Pb3Hg3STe5 (Pmmm)

This crystal was modelled from Pb3Sn3STe5 (Pmmm; itself made from PbSnTe2 by substitution) by replacing Sn by Hg.

How was it computed?
We optimised the atoms and lattice with plane-wave r2SCAN in our DFT code, keeping the symmetry. We then ran vdW-DF-cx (VASP) on the result. For comparison we relaxed it with PBE (our DFT code) and the machine-learned potential SevenNet-0.

Computing times, on virtual CPUs of a shared Intel Xeon (Granite Rapids) server
Method | k-points | One run
r2SCAN (our DFT code) | 7×5×2 | 3.8 min on 2 CPUs
r2SCAN (VASP) | 7×5×2 | not given
PBE (our DFT code) | 7×5×2 | 2.9 min on 1 CPU
SCAN (VASP) | 7×5×2 | not given
HSE06 (VASP) | 4×3×1 | not given
SevenNet-0 | n/a | under 1 s on 1 CPU
One run is the wall time to compute the 12-atom cell from scratch, at fixed geometry with those k-points, plus any analysis of its bands, orbitals and charges, which differs between methods.

A machine-learned potential finds that this structure, once disturbed, distorts and gains at least 92 meV per atom. The density of states is a broadened average over interpolated bands, and can be 20% or more from the value at the Fermi level itself. The orbitals' densities at the program's own Fermi level add up to more than the r2SCAN density of states. Two such values in three are over 10% too low, and some by half. The formation energy's elemental references include the S8 molecule.

Where are the atoms?
{"space_group": "Pmmm (No. 47)", "abc_angstrom": [4.442, 6.148, 13.351], "angles": [90, 90, 90], "sites": [["S", "1g", 0, 0.5, 0.5], ["Hg", "1f", 0.5, 0.5, 0], ["Hg", "2t", 0.5, 0.5, 0.3513], ["Te", "2r", 0, 0.5, 0.1723], ["Te", "1b", 0.5, 0, 0], ["Te", "2s", 0.5, 0, 0.3346], ["Pb", "2q", 0, 0, 0.1666], ["Pb", "1c", 0, 0, 0.5]]}

What does the calculation predict?
Property | r2SCAN | PBE | SevenNet-0 | vdW-DF-cx
Formation energy (eV/atom) | −0.217 | −0.150 | −0.179 | n/a
Volume per atom (Å³) | 30.38 | 31.11 | 31.26 | n/a
Density of states within 0.4 eV of E_F (states/eV per atom) | 0.30 | 0.35 | n/a | 0.34

It has no band gap in r2SCAN.

What is known of its stability?
At 0 K, SevenNet-0 finds it unstable, with imaginary vibration at the zone centre (down to 122i cm⁻¹).